Relaxed structures: HgZn3Se2Te2

In HgZn3Se2Te2, every Zn atom was replaced by Mg or Cd. Each began in the structure of HgZn3Se2Te2, and the atoms and the lattice relaxed within its symmetry.

HgZn3Se2Te2 (R3m), relaxed in PBEsol (VASP):
{"group": "R3m", "cell": {"a": 4.212, "c": 41.739}, "sites": [["Hg", "3a", 0, 0, 0.4955], ["Se", "3a", 0, 0, 0.4328], ["Se", "3a", 0, 0, 0.9391], ["Te", "3a", 0, 0, 0.193], ["Te", "3a", 0, 0, 0.6865], ["Zn", "3a", 0, 0, 0.2559], ["Zn", "3a", 0, 0, 0.7496], ["Zn", "3a", 0, 0, 0.9976]]}

HgMg3Se2Te2 (R3m), relaxed in PBEsol (VASP):
{"group": "R3m", "cell": {"a": 4.407, "c": 42.915}, "sites": [["Hg", "3a", 0, 0, 0.5032], ["Mg", "3a", 0, 0, 0.003], ["Mg", "3a", 0, 0, 0.2469], ["Mg", "3a", 0, 0, 0.7457], ["Se", "3a", 0, 0, 0.0631], ["Se", "3a", 0, 0, 0.5651], ["Te", "3a", 0, 0, 0.3121], ["Te", "3a", 0, 0, 0.8109]]}

HgCd3Se2Te2 (R3m), relaxed in PBEsol (VASP):
{"group": "R3m", "cell": {"a": 4.46, "c": 43.611}, "sites": [["Cd", "3a", 0, 0, 0.2528], ["Cd", "3a", 0, 0, 0.7525], ["Cd", "3a", 0, 0, 0.9974], ["Hg", "3a", 0, 0, 0.4976], ["Se", "3a", 0, 0, 0.4367], ["Se", "3a", 0, 0, 0.937], ["Te", "3a", 0, 0, 0.1882], ["Te", "3a", 0, 0, 0.6879]]}

HgCd3Se2Te2 (R3m), held on the lattice of HgZn3Se2Te2, relaxed in r2SCAN (VASP):
{"group": "R3m", "cell": {"a": 4.239, "c": 42.006}, "sites": [["Cd", "3a", 0, 0, 0.2531], ["Cd", "3a", 0, 0, 0.7528], ["Cd", "3a", 0, 0, 0.9968], ["Hg", "3a", 0, 0, 0.4966], ["Se", "3a", 0, 0, 0.4362], ["Se", "3a", 0, 0, 0.9368], ["Te", "3a", 0, 0, 0.1891], ["Te", "3a", 0, 0, 0.6887]]}

HgCd3Se2Te2 (R3m), held on the lattice of HgZn3Se2Te2, relaxed in PBEsol (VASP):
{"group": "R3m", "cell": {"a": 4.212, "c": 41.739}, "sites": [["Cd", "3a", 0, 0, 0.2532], ["Cd", "3a", 0, 0, 0.7527], ["Cd", "3a", 0, 0, 0.9968], ["Hg", "3a", 0, 0, 0.4966], ["Se", "3a", 0, 0, 0.4361], ["Se", "3a", 0, 0, 0.9367], ["Te", "3a", 0, 0, 0.1892], ["Te", "3a", 0, 0, 0.6887]]}
